Relaxed structures: ScP

The amount of Zr in ScP was varied, by putting it in place of one Sc atom in cells of 32, 16 and 8 atoms. In each cell the atoms and the lattice relaxed.

Zr substituting for Sc in ScP (Fm-3m), 6.25% Zr, relaxed in PBEsol (VASP):
{"group": "Im-3m", "cell": {"a": 10.501}, "sites": [["P", "8c", 0.25, 0.25, 0.25], ["P", "12d", 0, 0.25, 0.5], ["P", "12e", 0, 0, 0.2499], ["Sc", "6b", 0, 0, 0.5], ["Sc", "24h", 0, 0.2504, 0.2504], ["Zr", "2a", 0, 0, 0]]}

Zr substituting for Sc in ScP (Fm-3m), 12.5% Zr, relaxed in PBEsol (VASP):
{"group": "Fm-3m", "cell": {"a": 10.497}, "sites": [["P", "8c", 0.25, 0.25, 0.25], ["P", "24e", 0, 0, 0.2502], ["Sc", "4b", 0, 0, 0.5], ["Sc", "24d", 0, 0.25, 0.25], ["Zr", "4a", 0, 0, 0]]}

Zr substituting for Sc in ScP (Fm-3m), 25% Zr, relaxed in PBEsol (VASP):
{"group": "Pm-3m", "cell": {"a": 5.244}, "sites": [["P", "1b", 0.5, 0.5, 0.5], ["P", "3d", 0, 0, 0.5], ["Sc", "3c", 0, 0.5, 0.5], ["Zr", "1a", 0, 0, 0]]}
